Relaxed structures: Sn

The outermost plane of Sn on both faces of a (111) film of Sn was replaced by Ge, Ag or Sb. The film has 3 atoms in its cell. They relaxed, at the in-plane lattice that an earlier step gave it.

A (111) film of Sn, about 8 Å thick, relaxed in PBEsol (GPAW):
3
Lattice="3.3433 0 0 -1.6716 2.8954 0 0 0 18.4719" pbc="T T F"
Sn 0 1.93 6.739
Sn 1.672 0.965 9.236
Sn 0 0 11.732

A (111) film of Sn, about 8 Å thick, with Ge for the outermost Sn, relaxed in PBEsol (GPAW):
3
Lattice="3.3433 0 0 -1.6716 2.8954 0 0 0 17.9935" pbc="T T F"
Ge 0 1.93 6.764
Sn 1.672 0.965 8.997
Ge 0 0 11.23

A (111) film of Sn, about 8 Å thick, with Ag for the outermost Sn, relaxed in PBEsol (GPAW):
3
Lattice="3.3433 0 0 -1.6716 2.8954 0 0 0 17.9935" pbc="T T F"
Ag 0 1.93 6.883
Sn 1.672 0.965 8.997
Ag 0 0 11.111

A (111) film of Sn, about 8 Å thick, with Sb for the outermost Sn, relaxed in PBEsol (GPAW):
3
Lattice="3.3433 0 0 -1.6716 2.8954 0 0 0 17.9935" pbc="T T F"
Sb 0 1.93 6.321
Sn 1.672 0.965 8.997
Sb 0 0 11.673
